Relaxed structures: Ti3FeIr2

The amount of Mg in Ti3FeIr2 was varied, by putting it in place of one Ti atom (13-fold site) in cells of 24 and 12 atoms. In each cell the atoms and the lattice relaxed.

Ti3FeIr2 (P4/mmm), relaxed in HSE06:
{"group": "P4/mmm", "cell": {"a": 2.936, "c": 9.837}, "sites": [["Fe", "1d", 0.5, 0.5, 0.5], ["Ir", "2h", 0.5, 0.5, 0.1897], ["Ti", "1a", 0, 0, 0], ["Ti", "2g", 0, 0, 0.3496]]}

Mg substituting for Ti (13-fold site) in Ti3FeIr2 (P4/mmm), 8.33% Mg, relaxed in r2SCAN:
{"group": "I4mm", "cell": {"a": 5.901, "c": 19.488}, "sites": [["Fe", "8c", 0.2449, 0.2449, 0.7517], ["Ir", "8c", 0.2486, 0.2486, 0.5887], ["Ir", "8c", 0.2492, 0.2492, 0.4098], ["Mg", "2a", 0, 0, 0.173], ["Ti", "2a", 0, 0, 0.0012], ["Ti", "2a", 0, 0, 0.3236], ["Ti", "2a", 0, 0, 0.5018], ["Ti", "2a", 0, 0, 0.6749], ["Ti", "2a", 0, 0, 0.8262], ["Ti", "4b", 0, 0.5, 0.1741], ["Ti", "4b", 0, 0.5, 0.3254], ["Ti", "4b", 0, 0.5, 0.4997]]}

Mg substituting for Ti (13-fold site) in Ti3FeIr2 (P4/mmm), 8.33% Mg, relaxed in PBEsol:
{"group": "I4mm", "cell": {"a": 5.861, "c": 19.392}, "sites": [["Fe", "8c", 0.2448, 0.2448, 0.7518], ["Ir", "8c", 0.2485, 0.2485, 0.588], ["Ir", "8c", 0.2491, 0.2491, 0.4106], ["Mg", "2a", 0, 0, 0.173], ["Ti", "2a", 0, 0, 0.0007], ["Ti", "2a", 0, 0, 0.3235], ["Ti", "2a", 0, 0, 0.5014], ["Ti", "2a", 0, 0, 0.6751], ["Ti", "2a", 0, 0, 0.8263], ["Ti", "4b", 0, 0.5, 0.1742], ["Ti", "4b", 0, 0.5, 0.3252], ["Ti", "4b", 0, 0.5, 0.4998]]}

Mg substituting for Ti (13-fold site) in Ti3FeIr2 (P4/mmm), 8.33% Mg, relaxed in HSE06:
{"group": "I4mm", "cell": {"a": 5.881, "c": 19.503}, "sites": [["Fe", "8c", 0.2453, 0.2453, 0.7516], ["Ir", "8c", 0.2486, 0.2486, 0.5914], ["Ir", "8c", 0.2499, 0.2499, 0.9068], ["Mg", "2a", 0, 0, 0.1745], ["Ti", "2a", 0, 0, 0.0016], ["Ti", "2a", 0, 0, 0.3235], ["Ti", "2a", 0, 0, 0.5032], ["Ti", "2a", 0, 0, 0.675], ["Ti", "2a", 0, 0, 0.8252], ["Ti", "4b", 0, 0.5, 0.1746], ["Ti", "4b", 0, 0.5, 0.3249], ["Ti", "4b", 0, 0.5, 0.4995]]}

Mg substituting for Ti (13-fold site) in Ti3FeIr2 (P4/mmm), 16.7% Mg, relaxed in r2SCAN:
12
Lattice="-2.9781 2.9781 0 -2.9781 -2.9781 0 2.9781 0 9.5561" pbc="T T T"
Ti 0 0 0.042
Ir -1.489 -1.489 1.643
Ir -1.489 1.489 1.643
Ti -2.978 0 3.324
Mg 0 0 3.289
Fe -1.489 -1.489 4.853
Fe -1.489 1.489 4.853
Ti -2.978 0 6.235
Ti 0 0 6.185
Ir -1.489 -1.489 7.86
Ir -1.489 1.489 7.86
Ti 0 0 9.55

Mg substituting for Ti (13-fold site) in Ti3FeIr2 (P4/mmm), 16.7% Mg, relaxed in PBEsol:
12
Lattice="-2.9577 2.9577 0 -2.9577 -2.9577 0 2.9577 0 9.5276" pbc="T T T"
Ti 0 0 0.03
Ir -1.479 -1.479 1.626
Ir -1.479 1.479 1.626
Ti -2.958 0 3.315
Mg 0 0 3.283
Fe -1.479 -1.479 4.848
Fe -1.479 1.479 4.848
Ti -2.958 0 6.213
Ti 0 0 6.168
Ir -1.479 -1.479 7.844
Ir -1.479 1.479 7.844
Ti 0 0 9.52

Mg substituting for Ti (13-fold site) in Ti3FeIr2 (P4/mmm), 16.7% Mg, relaxed in HSE06:
12
Lattice="-2.9694 2.9694 0 -2.9694 -2.9694 0 2.9694 0 9.5215" pbc="T T T"
Ti -2.969 0 0
Ti 0 0 0.055
Ir -1.485 -1.485 1.664
Ir -1.485 1.485 1.664
Ti -2.969 0 3.32
Mg 0 0 3.29
Fe -1.485 -1.485 4.829
Fe -1.485 1.485 4.829
Ti -2.969 0 6.205
Ti 0 0 6.157
Ir -1.485 -1.485 7.797
Ir -1.485 1.485 7.797
